Relaxed structures: Ti4MoBi

In Ti4MoBi, one Bi atom in 6 was replaced by Sb or Pb. All runs used one cell of 36 atoms, in which the atoms and the lattice relaxed.

Sb substituting for Bi in Ti4MoBi (C2/m), 1 in 6, relaxed in r2SCAN:
{"group": "C2/m", "cell": {"a": 13.487, "b": 10.379, "c": 10.203, "beta": 117.15}, "sites": [["Bi", "2d", 0, 0.5, 0.5], ["Bi", "4g", 0, 0.3333, 0], ["Bi", "4h", 0, 0.1666, 0.5], ["Mo", "4i", 0.2483, 0, 0.2484], ["Mo", "8j", 0.2496, 0.3332, 0.2496], ["Sb", "2a", 0, 0, 0], ["Ti", "4i", 0.0948, 0, 0.7626], ["Ti", "4i", 0.0955, 0.5, 0.2619], ["Ti", "4i", 0.1759, 0, 0.5132], ["Ti", "4i", 0.1762, 0.5, 0.0134], ["Ti", "8j", 0.0944, 0.1643, 0.2596], ["Ti", "8j", 0.096, 0.3332, 0.7622], ["Ti", "8j", 0.1744, 0.165, 0.0123], ["Ti", "8j", 0.1761, 0.333, 0.5132]]}

Sb substituting for Bi in Ti4MoBi (C2/m), 1 in 6, relaxed in PBEsol:
{"group": "C2/m", "cell": {"a": 13.394, "b": 10.264, "c": 10.068, "beta": 116.65}, "sites": [["Bi", "2d", 0, 0.5, 0.5], ["Bi", "4g", 0, 0.3334, 0], ["Bi", "4h", 0, 0.1666, 0.5], ["Mo", "4i", 0.2481, 0, 0.2483], ["Mo", "8j", 0.2495, 0.3331, 0.2495], ["Sb", "2a", 0, 0, 0], ["Ti", "4i", 0.095, 0, 0.7635], ["Ti", "4i", 0.0957, 0.5, 0.2628], ["Ti", "4i", 0.1763, 0, 0.5144], ["Ti", "4i", 0.1766, 0.5, 0.0144], ["Ti", "8j", 0.0944, 0.1644, 0.2604], ["Ti", "8j", 0.0964, 0.3332, 0.7631], ["Ti", "8j", 0.1747, 0.1651, 0.0132], ["Ti", "8j", 0.1766, 0.333, 0.5145]]}

Pb substituting for Bi in Ti4MoBi (C2/m), 1 in 6, relaxed in r2SCAN:
{"group": "C2/m", "cell": {"a": 13.536, "b": 10.347, "c": 10.233, "beta": 117.09}, "sites": [["Bi", "2d", 0, 0.5, 0.5], ["Bi", "4g", 0, 0.3315, 0], ["Bi", "4h", 0, 0.1666, 0.5], ["Mo", "4i", 0.2494, 0, 0.2495], ["Mo", "8j", 0.2495, 0.3331, 0.2496], ["Pb", "2a", 0, 0, 0], ["Ti", "4i", 0.0954, 0.5, 0.2614], ["Ti", "4i", 0.0963, 0, 0.7623], ["Ti", "4i", 0.1752, 0.5, 0.0127], ["Ti", "4i", 0.1765, 0, 0.5139], ["Ti", "8j", 0.0955, 0.1659, 0.2624], ["Ti", "8j", 0.0962, 0.3334, 0.762], ["Ti", "8j", 0.176, 0.3334, 0.5132], ["Ti", "8j", 0.1762, 0.1661, 0.0128]]}

Pb substituting for Bi in Ti4MoBi (C2/m), 1 in 6, relaxed in PBEsol:
{"group": "C2/m", "cell": {"a": 13.436, "b": 10.24, "c": 10.091, "beta": 116.51}, "sites": [["Bi", "2d", 0, 0.5, 0.5], ["Bi", "4g", 0, 0.3317, 0], ["Bi", "4h", 0, 0.1666, 0.5], ["Mo", "4i", 0.2491, 0, 0.2492], ["Mo", "8j", 0.2493, 0.3331, 0.2496], ["Pb", "2a", 0, 0, 0], ["Ti", "4i", 0.0957, 0.5, 0.2624], ["Ti", "4i", 0.0967, 0, 0.7632], ["Ti", "4i", 0.1756, 0.5, 0.0137], ["Ti", "4i", 0.1768, 0, 0.5149], ["Ti", "8j", 0.0957, 0.1661, 0.2632], ["Ti", "8j", 0.0967, 0.3335, 0.7629], ["Ti", "8j", 0.1764, 0.3335, 0.5144], ["Ti", "8j", 0.1764, 0.1662, 0.0136]]}
